Crystal record: SnPtS4 (Pma2)

This crystal was modelled from SnPtSe4 (Imma) by replacing Se by S, then rearranging the Sn and Pt atoms into a pattern of space group Pma2.

HSE06: hybrid DFT (VASP), gave the structure
r2SCAN: meta-GGA DFT (VASP), relaxed for itself
PET-OMat-S: machine-learned potential, relaxed for itself

Computing times, on virtual CPUs of a shared Intel Xeon server
Method | k-points | One run
HSE06 (VASP) | 2×2×2 | 18 min on 16 CPUs
r2SCAN (VASP) | 3×3×2 | 7 min on 2 CPUs
LAK (VASP) | 3×3×2 | 11 min on 1 CPU
MVS (VASP) | 3×3×2 | 7.2 min on 2 CPUs
PBE0 (VASP) | 2×2×1 | 3.2 min on 12 CPUs
PET-OMat-S | n/a | under 1 s on 1 CPU
One run is the wall time to compute the 24-atom cell from scratch, at fixed geometry with those k-points, plus any analysis of its bands, orbitals and charges, which differs between methods. Semilocal runs correct the energies, forces and stresses of HSE06 (VASP) for a coarse k-mesh, and a single run's time leaves them out.

Spin-orbit coupling is left out of the properties listed below, though the crystal holds Pt. The formation energy's elemental references include the S8 molecule. The HSE06 k-mesh is coarse, which can put its gap about 0.05 eV off.

The crystal is orthorhombic, Pma2 (No. 28), with a = 7.203 Å, b = 10.123 Å, c = 7.212 Å. Its sites are S 4d (0.017, 0.7476, 0.982), 4d (0.016, 0.7337, 0.517), 2c (3/4, 0.0199, 0.746), 2c (1/4, 0.4963, 0.291), 2c (1/4, 0.5114, 0.724), 2c (1/4, 0.0031, 0.245); Sn 2a (0, 0, 0.993), 2c (1/4, 0.7488, 0.249); Pt 2b (0, 1/2, 0.507), 2c (1/4, 0.7456, 0.748).

Property | HSE06 | r2SCAN | PET-OMat-S
Band gap (eV) | 2.41 | 1.73 | n/a
Formation energy (eV/atom) | −0.451 | −0.506 | −0.403
Volume per atom (Å³) | 21.91 | 22.08 | 22.78
Bulk modulus (GPa) | n/a | n/a | 43
Harmonic-mean electron mass (m_e) | n/a | 0.678 | n/a

In HSE06 the gap is indirect; the valence edge is mainly S p; the conduction edge is mainly Pt d and S p. PBE0 typically makes a semiconductor's gap 0.5 eV too wide. The hybrid PBE0 in the program VASP disagrees on the band gap, giving 3.09 eV.

At 0 K, PET-OMat-S finds no imaginary vibration at the zone centre.